Ir4Zn3Sn (I4/mmm)

This crystal was built from Rh4Zn3Sb (I4/mmm) by replacing Sb by Sn, then replacing Rh by Ir.

r2SCAN: meta-GGA DFT (our DFT code), gave the structure
HSE06: hybrid DFT (our DFT code), relaxed for itself
PBEsol: plane-wave DFT (VASP), relaxed for itself
SevenNet-0: machine-learned potential, relaxed for itself

Computing times, on virtual CPUs of a shared AMD EPYC server
Method | k-points | One run
r2SCAN (our DFT code) | 8×8×8 | 63 s on 1 CPU
r2SCAN (VASP) | 8×8×8 | not given
PBEsol (VASP) | 8×8×8 | not given
r2SCAN+rVV10 (our DFT code) | 8×8×8 | 31 s on 1 CPU
SCAN+rVV10 (VASP) | 8×8×8 | not given
HSE06 (our DFT code) | 7×7×7 | 69 s on 6 CPUs
SevenNet-0 | n/a | under 1 s on 1 CPU
One run is the wall time to compute the 8-atom cell from scratch, at fixed geometry with those k-points, plus any analysis of its bands, orbitals and charges, which differs between methods.

HSE06 tends to make a metal's bands too wide and its moments too large, so a GGA is often nearer to measurement. The density of states is a broadened average over interpolated bands, and can be 20% or more from the value at the Fermi level itself.

{"space_group": "I4/mmm (No. 139)", "abc_angstrom": [4.337, 4.337, 12.203], "angles": [90, 90, 90], "sites": [["Zn", "2a", 0, 0, 0], ["Zn", "4e", 0, 0, 0.246], ["Ir", "8g", 0, 0.5, 0.1287], ["Sn", "2b", 0, 0, 0.5]]}

Property | r2SCAN | HSE06 | PBEsol | SevenNet-0
Formation energy (eV/atom) | −0.221 | −0.323 | −0.173 | −0.191
Volume per atom (Å³) | 14.35 | 14.34 | 14.24 | 14.79
Bulk modulus (GPa) | n/a | 227 | n/a | 212
Density of states at E_F (states/eV per atom) | 0.24 | 0.19 | 0.26 | n/a
Shear modulus (GPa) | n/a | 103 | n/a | 29
Debye temperature from elasticity (K) | n/a | 352 | n/a | 192
Highest phonon at Γ (cm⁻¹) | n/a | 238 | n/a | 213

It has no band gap in r2SCAN, and the states at the Fermi level are mainly Ir d. It has none in HSE06 either.

At 0 K, LDA in our DFT code finds no imaginary vibration at the zone centre.